Relaxed structures: In2Al3P4As

The amount of Si in In2Al3P4As was varied, by putting it in place of one P atom (next to 2 Al and 2 In) in cells of 20 and 10 atoms. In each cell the atoms and the lattice relaxed.

Si substituting for P (next to 2 Al and 2 In) in In2Al3P4As (Imm2), 12.5% Si, relaxed in PBEsol (VASP):
20
Lattice="-3.9568 0.0123 5.7446 3.9608 0.013 5.7473 1.9813 10.0972 2.8959" pbc="T T T"
Al 0.004 0.004 0.085
P 0.007 2.042 1.302
Al 1.981 6.031 2.89
P 1.983 8.044 4.198
As -1.975 0.019 4.395
As 1.984 0.026 4.396
P 1.985 4.198 4.413
Al -0.013 4.099 5.728
Al 0.001 0.116 5.823
In -0.037 7.968 5.805
P -0.001 2.13 7.04
P -0.01 5.891 7.277
P 3.974 5.866 7.28
In 1.977 2.142 8.6
In -1.971 2.169 8.617
Al 1.979 5.995 8.594
Si 1.982 8.07 9.847
P 1.98 4.168 10.13
Al 0.017 4.062 11.489
In 0.041 7.969 11.559

Si substituting for P (next to 2 Al and 2 In) in In2Al3P4As (Imm2), 25% Si, relaxed in PBEsol (VASP):
10
Lattice="3.9148 0 -0.0001 0 0.0092 5.8055 1.9574 -10.2021 -2.9189" pbc="T T T"
Al 1.957 -10.086 -2.834
P 1.956 -8.068 -1.608
In 3.913 -8.044 -0.021
Al 3.915 -4.185 -0.02
Si 3.916 -2.055 1.199
As 3.915 -10.173 1.514
P 3.915 -6.01 1.518
Al 1.957 -6.09 2.874
In 1.959 -2.172 3.015
P 1.958 -4.288 4.425
